Computed properties of SrCa3Ga2 (P4mm)

SrCa3Ga2 was derived from SrCa3Zn2 (P4mm) by replacing Zn by Ga.

The geometry is from r2SCAN (our DFT code, 500 eV cutoff) under symmetry constraints. Values from the hybrid HSE06 (our DFT code) follow a separate relaxation.

Computing times, on virtual CPUs of a shared Intel Xeon server
Method | k-points | One run
r2SCAN (our DFT code) | 10×10×3 | 65 s on 1 CPU
r2SCAN+SOC (our DFT code) | 10×10×3 | 3 min on 2 CPUs
OFR2 (VASP) | 10×10×3 | not given
HSE06 (our DFT code) | 8×8×3 | 2.2 min on 4 CPUs
One run is the wall time to compute the 6-atom cell from scratch, at fixed geometry with those k-points, plus any analysis of its bands, orbitals and charges, which differs between methods.

The plasma energy is the unscreened one, from the bands' slopes on the Fermi surface, which was sampled on a fine grid of its own, and not on the k-mesh. It is not the plasmon's energy, which is shifted by transitions between bands. Among metals that have been measured, Drude fits to optical data mostly come within 10% of such values for simple and noble metals. They are up to about 40% lower for transition metals and their compounds, and lower still for strongly correlated ones. The mean over directions is a root mean square. The resistivity is only the part that phonons cause in a perfect, ordered crystal, by the Boltzmann equation with harmonic phonons and no thermal expansion. In tests, half of 74 compounds measured 1.1 to 2 times r2SCAN's value, or 1.2 to 2.1 times PBEsol's, in part from their defects. A quarter measured more, carbides often several times as much, and a few about a third less than was computed. The mean over directions is the inverse of the mean conductivity, and is near a polycrystal's value. HSE06 tends to make a metal's bands too wide and its moments too large, so a GGA is often nearer to measurement.

Method | Formation energy (eV/atom) | Volume per atom (Å³) | Resistivity from phonons at 300 K (mean over directions), in μΩ cm | Drude plasma energy (mean over directions), in eV
r2SCAN | −0.338 | 31.80 | 32.9 | 3.99
HSE06 | −0.282 | 32.36 | n/a | n/a

It has no band gap in r2SCAN. It has none in HSE06 either.

At 0 K, r2SCAN finds no imaginary vibration in a supercell of 192 atoms.

The crystal is tetragonal (P4mm). Its primitive cell in fractional coordinates:
a, b, c = 3.762, 3.762, 13.479 Å; α, β, γ = 90°, 90°, 90°
Ca 0 0 0.2784
Ca 0.5 0.5 0.4993
Ca 0.5 0.5 0.7569
Ga 0 0 0.6234
Ga 0.5 0.5 0.1582
Sr 0 0 0.0075